Relaxed structures: CaZnF4

In CaZnF4, every Zn atom was replaced by Be, Mg or Cd. Each began in the structure of CaZnF4, and the atoms and the lattice relaxed within its symmetry.

CaZnF4 (I41/a), relaxed in r2SCAN (our DFT code):
{"group": "I4_1/a", "origin": 2, "cell": {"a": 5.257, "c": 10.987}, "sites": [["Ca", "4b", 0, 0.25, 0.625], ["F", "16f", 0.1795, 0.0095, 0.7857], ["Zn", "4a", 0, 0.25, 0.125]]}

CaZnF4 (I41/a), relaxed in PBEsol+D3(BJ) (Quantum ESPRESSO):
{"group": "I4_1/a", "origin": 2, "cell": {"a": 5.215, "c": 10.872}, "sites": [["Ca", "4b", 0, 0.25, 0.625], ["F", "16f", 0.1832, 0.0089, 0.784], ["Zn", "4a", 0, 0.25, 0.125]]}

CaZnF4 (I41/a), relaxed in WC (SIESTA):
{"group": "I4_1/a", "origin": 2, "cell": {"a": 5.207, "c": 10.807}, "sites": [["Ca", "4b", 0, 0.25, 0.625], ["F", "16f", 0.1949, 0.0004, 0.7783], ["Zn", "4a", 0, 0.25, 0.125]]}

CaMgF4 (I41/a), unstable to distortion according to a learned potential, relaxed in r2SCAN (our DFT code):
{"group": "I4_1/a", "origin": 2, "cell": {"a": 5.227, "c": 10.884}, "sites": [["Ca", "4b", 0, 0.25, 0.625], ["F", "16f", 0.1836, 0.0023, 0.7842], ["Mg", "4a", 0, 0.25, 0.125]]}

CaMgF4 (I41/a), unstable to distortion according to a learned potential, relaxed in PBEsol (our DFT code):
{"group": "I4_1/a", "origin": 2, "cell": {"a": 5.224, "c": 10.851}, "sites": [["Ca", "4b", 0, 0.25, 0.625], ["F", "16f", 0.1866, 0.0022, 0.7832], ["Mg", "4a", 0, 0.25, 0.125]]}

CaCdF4 (I41/amd), relaxed in PBEsol (our DFT code):
{"group": "I4_1/amd", "origin": 2, "cell": {"a": 5.406, "c": 10.809}, "sites": [["Ca", "4a", 0, 0.25, 0.875], ["Cd", "4b", 0, 0.25, 0.375], ["F", "16f", 0.2496, 0, 0.5]]}

CaCdF4 (I41/amd), relaxed in PBEsol+D3(BJ) (Quantum ESPRESSO):
{"group": "I4_1/amd", "origin": 2, "cell": {"a": 5.377, "c": 10.752}, "sites": [["Ca", "4a", 0, 0.25, 0.875], ["Cd", "4b", 0, 0.25, 0.375], ["F", "16f", 0.2497, 0, 0]]}

CaCdF4 (I41/amd), relaxed in WC (SIESTA):
{"group": "I4_1/amd", "origin": 2, "cell": {"a": 5.384, "c": 10.786}, "sites": [["Ca", "4a", 0, 0.25, 0.875], ["Cd", "4b", 0, 0.25, 0.375], ["F", "16f", 0.2499, 0, 0.5]]}

CaCdF4 (I41/amd), held on the lattice of CaZnF4, relaxed in r2SCAN (our DFT code):
{"group": "I4_1/amd", "origin": 2, "cell": {"a": 5.257, "c": 10.987}, "sites": [["Ca", "4a", 0, 0.25, 0.875], ["Cd", "4b", 0, 0.25, 0.375], ["F", "16f", 0.2494, 0, 0.5]]}

CaCdF4 (I41/amd), held on the lattice of CaZnF4, relaxed in PBEsol (our DFT code):
{"group": "I4_1/amd", "origin": 2, "cell": {"a": 5.251, "c": 10.991}, "sites": [["Ca", "4a", 0, 0.25, 0.875], ["Cd", "4b", 0, 0.25, 0.375], ["F", "16f", 0.25, 0, 0]]}
